Relaxed structures: HfZrO4

In HfZrO4, every Zr atom was replaced by Ti or Nb. Each began in the structure of HfZrO4, and the atoms and the lattice relaxed within its symmetry.

HfZrO4 (R-3m), unstable to distortion according to a learned potential, relaxed in PBE (VASP):
{"group": "R-3m", "cell": {"a": 3.603, "c": 17.649}, "sites": [["Hf", "3b", 0, 0, 0.5], ["O", "6c", 0, 0, 0.1258], ["O", "6c", 0, 0, 0.3758], ["Zr", "3a", 0, 0, 0]]}

HfTiO4 (R-3m), unstable to distortion according to a learned potential, relaxed in PBE (VASP):
{"group": "R-3m", "cell": {"a": 3.528, "c": 16.981}, "sites": [["Hf", "3b", 0, 0, 0.5], ["O", "6c", 0, 0, 0.1223], ["O", "6c", 0, 0, 0.3712], ["Ti", "3a", 0, 0, 0]]}

HfNbO4 (R-3m), unstable to distortion according to a learned potential, relaxed in PBE (VASP):
{"group": "R-3m", "cell": {"a": 3.552, "c": 17.566}, "sites": [["Hf", "3b", 0, 0, 0.5], ["Nb", "3a", 0, 0, 0], ["O", "6c", 0, 0, 0.1241], ["O", "6c", 0, 0, 0.3741]]}

HfTiO4 (R-3m), held on the lattice of HfZrO4, relaxed in PBE (VASP):
{"group": "R-3m", "cell": {"a": 3.603, "c": 17.649}, "sites": [["Hf", "3b", 0, 0, 0.5], ["O", "6c", 0, 0, 0.1225], ["O", "6c", 0, 0, 0.3722], ["Ti", "3a", 0, 0, 0]]}
